Relaxed structures: TaWC2

In TaWC2, every Ta atom was replaced by Ti, Nb or Mo. Each began in the structure of TaWC2, and the atoms and the lattice relaxed within its symmetry.

TaWC2 (P-6m2), relaxed in PBEsol (our DFT code):
{"group": "P-6m2", "cell": {"a": 2.954, "c": 11.394}, "sites": [["C", "1e", "2/3", "1/3", 0], ["C", "1f", "2/3", "1/3", 0.5], ["C", "2i", "2/3", "1/3", 0.2578], ["Ta", "2g", 0, 0, 0.1257], ["W", "2g", 0, 0, 0.3765]]}

TaWC2 (P-6m2), relaxed in WC (Quantum ESPRESSO):
{"group": "P-6m2", "cell": {"a": 2.962, "c": 11.418}, "sites": [["C", "1e", "2/3", "1/3", 0], ["C", "1f", "2/3", "1/3", 0.5], ["C", "2i", "2/3", "1/3", 0.2577], ["Ta", "2g", 0, 0, 0.1257], ["W", "2g", 0, 0, 0.3764]]}

TaWC2 (P-6m2), relaxed in BLYP (SIESTA):
{"group": "P-6m2", "cell": {"a": 3.022, "c": 11.578}, "sites": [["C", "1e", "2/3", "1/3", 0], ["C", "1f", "2/3", "1/3", 0.5], ["C", "2i", "2/3", "1/3", 0.2577], ["Ta", "2g", 0, 0, 0.1255], ["W", "2g", 0, 0, 0.3763]]}

TiWC2 (P-6m2), relaxed in PBEsol (our DFT code):
{"group": "P-6m2", "cell": {"a": 2.938, "c": 11.086}, "sites": [["C", "1e", "2/3", "1/3", 0], ["C", "1f", "2/3", "1/3", 0.5], ["C", "2i", "2/3", "1/3", 0.2527], ["Ti", "2g", 0, 0, 0.1211], ["W", "2g", 0, 0, 0.3725]]}

TiWC2 (P-6m2), relaxed in WC (Quantum ESPRESSO):
{"group": "P-6m2", "cell": {"a": 2.945, "c": 11.107}, "sites": [["C", "1e", "2/3", "1/3", 0], ["C", "1f", "2/3", "1/3", 0.5], ["C", "2i", "2/3", "1/3", 0.2525], ["Ti", "2g", 0, 0, 0.121], ["W", "2g", 0, 0, 0.3724]]}

TiWC2 (P-6m2), relaxed in r2SCAN (our DFT code):
{"group": "P-6m2", "cell": {"a": 2.959, "c": 11.11}, "sites": [["C", "1e", "2/3", "1/3", 0], ["C", "1f", "2/3", "1/3", 0.5], ["C", "2i", "2/3", "1/3", 0.2529], ["Ti", "2g", 0, 0, 0.1213], ["W", "2g", 0, 0, 0.3725]]}

NbWC2 (P-6m2), relaxed in PBEsol (our DFT code):
{"group": "P-6m2", "cell": {"a": 2.954, "c": 11.403}, "sites": [["C", "1e", "2/3", "1/3", 0], ["C", "1f", "2/3", "1/3", 0.5], ["C", "2i", "2/3", "1/3", 0.2584], ["Nb", "2g", 0, 0, 0.1257], ["W", "2g", 0, 0, 0.3765]]}

NbWC2 (P-6m2), relaxed in WC (Quantum ESPRESSO):
{"group": "P-6m2", "cell": {"a": 2.962, "c": 11.429}, "sites": [["C", "1e", "2/3", "1/3", 0], ["C", "1f", "2/3", "1/3", 0.5], ["C", "2i", "2/3", "1/3", 0.2584], ["Nb", "2g", 0, 0, 0.1256], ["W", "2g", 0, 0, 0.3765]]}

NbWC2 (P-6m2), relaxed in r2SCAN (our DFT code):
{"group": "P-6m2", "cell": {"a": 2.975, "c": 11.44}, "sites": [["C", "1e", "2/3", "1/3", 0], ["C", "1f", "2/3", "1/3", 0.5], ["C", "2i", "2/3", "1/3", 0.259], ["Nb", "2g", 0, 0, 0.1256], ["W", "2g", 0, 0, 0.3766]]}

MoWC2 (P-6m2), relaxed in PBEsol (our DFT code):
{"group": "P-6m2", "cell": {"a": 2.895, "c": 11.266}, "sites": [["C", "1e", "2/3", "1/3", 0], ["C", "1f", "2/3", "1/3", 0.5], ["C", "2i", "2/3", "1/3", 0.2493], ["Mo", "2g", 0, 0, 0.1244], ["W", "2g", 0, 0, 0.3744]]}

MoWC2 (P-6m2), relaxed in WC (Quantum ESPRESSO):
{"group": "P-6m2", "cell": {"a": 2.903, "c": 11.294}, "sites": [["C", "1e", "2/3", "1/3", 0], ["C", "1f", "2/3", "1/3", 0.5], ["C", "2i", "2/3", "1/3", 0.2493], ["Mo", "2g", 0, 0, 0.1244], ["W", "2g", 0, 0, 0.3744]]}

MoWC2 (P-6m2), relaxed in r2SCAN (our DFT code):
{"group": "P-6m2", "cell": {"a": 2.912, "c": 11.308}, "sites": [["C", "1e", "2/3", "1/3", 0], ["C", "1f", "2/3", "1/3", 0.5], ["C", "2i", "2/3", "1/3", 0.2497], ["Mo", "2g", 0, 0, 0.1245], ["W", "2g", 0, 0, 0.3745]]}

MoWC2 (P-6m2), relaxed in BLYP (SIESTA):
{"group": "P-6m2", "cell": {"a": 2.963, "c": 11.469}, "sites": [["C", "1e", "2/3", "1/3", 0], ["C", "1f", "2/3", "1/3", 0.5], ["C", "2i", "2/3", "1/3", 0.25], ["Mo", "2g", 0, 0, 0.1245], ["W", "2g", 0, 0, 0.3745]]}

MoWC2 (P-6m2), held on the lattice of TaWC2, relaxed in PBEsol (our DFT code):
{"group": "P-6m2", "cell": {"a": 2.954, "c": 11.394}, "sites": [["C", "1e", "2/3", "1/3", 0], ["C", "1f", "2/3", "1/3", 0.5], ["C", "2i", "2/3", "1/3", 0.2497], ["Mo", "2g", 0, 0, 0.1245], ["W", "2g", 0, 0, 0.3745]]}

MoWC2 (P-6m2), held on the lattice of TaWC2, relaxed in WC (Quantum ESPRESSO):
{"group": "P-6m2", "cell": {"a": 2.962, "c": 11.419}, "sites": [["C", "1e", "2/3", "1/3", 0], ["C", "1f", "2/3", "1/3", 0.5], ["C", "2i", "2/3", "1/3", 0.2497], ["Mo", "2g", 0, 0, 0.1245], ["W", "2g", 0, 0, 0.3745]]}

MoWC2 (P-6m2), held on the lattice of TaWC2, relaxed in r2SCAN (our DFT code):
{"group": "P-6m2", "cell": {"a": 2.972, "c": 11.424}, "sites": [["C", "1e", "2/3", "1/3", 0], ["C", "1f", "2/3", "1/3", 0.5], ["C", "2i", "2/3", "1/3", 0.2501], ["Mo", "2g", 0, 0, 0.1246], ["W", "2g", 0, 0, 0.3746]]}
